Relaxed structures: CaPdGa2Ge

One point defect at a time was put into CaPdGa2Ge: Ca-on-Pd antisite; B interstitial. The perfect cell has 25 atoms. Its lattice was held, and the atoms relaxed.

CaPdGa2Ge (I4mm), relaxed in r2SCAN+rVV10:
{"group": "I4mm", "cell": {"a": 4.082, "c": 11.308}, "sites": [["Ca", "2a", 0, 0, 0.0012], ["Ga", "4b", 0, 0.5, 0.2527], ["Ge", "2a", 0, 0, 0.6027], ["Pd", "2a", 0, 0, 0.3823]]}

A neutral Ca-on-Pd antisite in CaPdGa2Ge (I4mm), 25-atom cell, relaxed in r2SCAN:
{"group": "I4", "cell": {"a": 9.189, "c": 11.311}, "sites": [["Ca", "2a", 0, 0, 0.001], ["Ca", "2a", 0, 0, 0.5977], ["Ca", "8c", 0.1064, 0.3158, 0.1096], ["Ga", "4b", 0, 0.5, 0.3487], ["Ga", "8c", 0.0954, 0.7902, 0.3688], ["Ga", "8c", 0.1, 0.799, 0.8288], ["Ge", "2a", 0, 0, 0.2371], ["Ge", "8c", 0.1079, 0.3043, 0.6952], ["Pd", "8c", 0.1212, 0.3162, 0.4789]]}

A neutral Ca-on-Pd antisite in CaPdGa2Ge (I4mm), 25-atom cell, relaxed in PBEsol:
{"group": "I4", "cell": {"a": 9.186, "c": 11.164}, "sites": [["Ca", "2a", 0, 0, 0.0044], ["Ca", "2a", 0, 0, 0.5945], ["Ca", "8c", 0.1055, 0.3147, 0.1132], ["Ga", "4b", 0, 0.5, 0.3467], ["Ga", "8c", 0.0967, 0.7871, 0.3699], ["Ga", "8c", 0.0972, 0.8025, 0.8283], ["Ge", "2a", 0, 0, 0.2419], ["Ge", "8c", 0.1078, 0.3035, 0.6929], ["Pd", "8c", 0.1221, 0.3176, 0.4767]]}

A neutral Ca-on-Pd antisite in CaPdGa2Ge (I4mm), 25-atom cell, relaxed in r2SCAN+rVV10:
{"group": "I4", "cell": {"a": 9.129, "c": 11.308}, "sites": [["Ca", "2a", 0, 0, 0.001], ["Ca", "2a", 0, 0, 0.5979], ["Ca", "8c", 0.1065, 0.3151, 0.1093], ["Ga", "4b", 0, 0.5, 0.3483], ["Ga", "8c", 0.0953, 0.7905, 0.3688], ["Ga", "8c", 0.1001, 0.7991, 0.8288], ["Ge", "2a", 0, 0, 0.2361], ["Ge", "8c", 0.108, 0.3047, 0.6954], ["Pd", "8c", 0.1213, 0.3166, 0.4795]]}

A neutral B interstitial in CaPdGa2Ge (I4mm), 25-atom cell, relaxed in r2SCAN:
26
Lattice="2.0548 -6.1645 5.6553 -2.0548 6.1645 5.6553 -6.1645 -2.0548 -5.6553" pbc="T T T"
Ga -4.151 -2.071 -2.778
Ga -6.2 -0.012 -2.746
Ca -4.114 -0.028 -0.026
Ca -4.262 -4.108 0.291
Ge -2.013 1.993 1.121
Ge -6.206 2.117 1.121
Ge -2.067 -6.174 1.21
Ge -2.042 -2.045 1.21
Ga -4.11 2.055 2.459
Ga -2.055 -4.11 2.838
Ga -4.115 -2.021 2.909
Ga 0.035 -2.043 2.91
Ga -6.175 0.023 2.893
Ga -2.014 0.016 2.878
Pd -4.084 -4.109 4.307
Pd -0.025 -4.11 4.307
Pd -4.091 0.104 4.348
Pd -4.129 4.005 4.348
Pd 0 0 4.375
B -4.11 2.055 4.563
Ca -2.051 -2.027 5.629
Ca -1.903 2.053 5.946
Ge 0 0 6.883
Ga 0.01 -2.078 8.548
Ga -2.05 -0.034 8.564
Ca 0 0 11.298

A neutral B interstitial in CaPdGa2Ge (I4mm), 25-atom cell, relaxed in PBEsol:
26
Lattice="2.0541 -6.1624 5.5819 -2.0541 6.1624 5.5819 -6.1624 -2.0541 -5.5819" pbc="T T T"
Ga -4.147 -2.07 -2.747
Ga -6.189 -0.014 -2.717
Ca -4.113 -0.025 -0.006
Ca 0 0 0.002
Ca -4.27 -4.108 0.304
Ge -2.012 1.988 1.095
Ge -6.205 2.12 1.095
Ge -2.065 -6.16 1.17
Ge -2.043 -2.057 1.17
Ga -4.108 2.054 2.452
Ga -2.054 -4.108 2.799
Ga -2.015 0.015 2.835
Ga -4.112 -2.021 2.868
Ga 0.026 -2.041 2.864
Ga -6.17 0.03 2.853
Pd -4.083 -4.11 4.242
Pd -0.026 -4.106 4.242
Pd 0 0 4.309
Pd -4.087 0.102 4.275
Pd -4.129 4.006 4.275
B -4.108 2.054 4.572
Ca -2.05 -2.029 5.576
Ca -1.892 2.053 5.886
Ge 0 0 6.781
Ga 0.007 -2.085 8.435
Ga -2.051 -0.033 8.45

A neutral B interstitial in CaPdGa2Ge (I4mm), 25-atom cell, relaxed in r2SCAN+rVV10:
26
Lattice="2.0412 -6.1236 5.6539 -2.0412 6.1236 5.6539 -6.1236 -2.0412 -5.6539" pbc="T T T"
Ga -4.125 -2.054 -2.778
Ga -6.156 -0.011 -2.747
Ca -4.087 -0.026 -0.022
Ca -4.237 -4.081 0.283
Ge -1.998 1.979 1.125
Ge -6.167 2.103 1.125
Ge -2.055 -6.133 1.204
Ge -2.028 -2.032 1.204
Ga -4.082 2.041 2.469
Ga -2.041 -4.082 2.831
Ga -4.085 -2.013 2.901
Ga 0.032 -2.03 2.907
Ga -6.137 0.024 2.892
Ga -1.999 0.013 2.875
Pd -4.051 -4.082 4.316
Pd -0.031 -4.082 4.316
Pd -4.063 0.093 4.347
Pd -4.102 3.989 4.347
Pd 0 0 4.381
B -4.082 2.041 4.571
Ca -2.037 -2.015 5.632
Ca -1.886 2.039 5.937
Ge 0 0 6.883
Ga 0.014 -2.065 8.545
Ga -2.038 -0.028 8.555
Ca 0 0 11.289
